Computed properties of ZnCdSi2Bi4 (I-4)

This crystal was derived from CdSiAs2 (I-42d) by replacing As by Bi, then replacing 50% of the Cd by Zn in an ordered pattern.

Method
The geometry is from r2SCAN (our DFT code, 500 eV cutoff) under symmetry constraints. Single-point runs followed with PBE+D3(BJ) (VASP). Values from PBEsol (our DFT code) and the machine-learned potential SevenNet-0 follow a separate relaxation.

Computing times, on virtual CPUs of a shared Intel Xeon (Granite Rapids) server
Method | k-points | One run
r2SCAN (our DFT code) | 9×9×9 | 3.5 min on 4 CPUs
r2SCAN (VASP) | 9×9×9 | not given
PBEsol (our DFT code) | 9×9×9 | 5.5 min on 2 CPUs
PBE+D3(BJ) (VASP) | 9×9×9 | not given
r2SCAN+SOC (our DFT code) | 9×9×9 | 9.5 min on 6 CPUs
SevenNet-0 | n/a | under 1 s on 1 CPU
One run is the wall time to compute the 8-atom cell from scratch, at fixed geometry with those k-points, plus any analysis of its bands, orbitals and charges, which differs between methods.

The density of states is a broadened average over interpolated bands, and can be 20% or more from the value at the Fermi level itself.

Structure
data_ZnCdSi2Bi4
_symmetry_space_group_name_H-M 'I-4'
_symmetry_Int_Tables_number 82
_cell_length_a 6.422
_cell_length_b 6.422
_cell_length_c 12.457
_cell_angle_alpha 90
_cell_angle_beta 90
_cell_angle_gamma 90
loop_
_atom_site_label
_atom_site_fract_x
_atom_site_fract_y
_atom_site_fract_z
Si1 0.5 0 0.25
Si2 0 0 0.5
Bi1 0.2636 0.2595 0.129
Zn1 0 0.5 0.25
Cd1 0 0 0

Stability
At 0 K, SevenNet-0 finds no imaginary vibration in a supercell of 64 atoms. In r2SCAN it is unstable against its elements.

Properties
Property | Method and value
Formation energy (eV/atom) | r2SCAN gives 0.205, PBEsol gives 0.253, SevenNet-0 gives 0.312
Volume per atom (Å³) | r2SCAN gives 32.11, PBEsol gives 31.58, SevenNet-0 gives 33.18
Bulk modulus (GPa) | SevenNet-0 gives 35
Density of states within 0.4 eV of E_F (states/eV per atom) | r2SCAN gives 0.07, PBEsol gives 0.11, PBE+D3(BJ) gives 0.12

It has no band gap in r2SCAN.